Orthorhombic SnHg3S3Te from first principles

This crystal was built from MgPb3S3Te (Pmm2; itself made from PbS by substitution) by replacing Pb by Sn, then replacing Mg by Cd, then replacing Sn by Hg, then replacing Cd by Sn.

We optimised the atoms and lattice with plane-wave PBEsol in VASP, keeping the symmetry.

Computing times, on virtual CPUs of a shared server
Method | k-points | One run
PBEsol (VASP) | 10×7×5 | 3.9 min on 1 CPU
One run is the wall time to compute the 8-atom cell from scratch, at fixed geometry with those k-points, plus any analysis of its bands, orbitals and charges, which differs between methods.

A machine-learned potential finds that this structure, once disturbed, distorts and gains at least 60 meV per atom. The density of states is a broadened average over interpolated bands, and can be 20% or more from the value at the Fermi level itself. The formation energy's elemental references include the S8 molecule.

The crystal is orthorhombic, Pmm2 (No. 25), with a = 4.026 Å, b = 5.595 Å, c = 8.130 Å. Its sites are Sn 1a (0, 0, 0.024); S 1b (0, 1/2, 0.479), 1b (0, 1/2, 0.022), 1c (1/2, 0, 0.243); Te 1c (1/2, 0, 0.746); Hg 1a (0, 0, 0.479), 1d (1/2, 1/2, 0.749), 1d (1/2, 1/2, 0.258).

Method | Formation energy (eV/atom) | Volume per atom (Å³) | Density of states at E_F (states/eV per atom)
PBEsol | −0.142 | 22.89 | 0.25

It has no band gap in PBEsol. The machine-learned potential MACE-MPA-0 has no result, as it relaxes the crystal to another structure.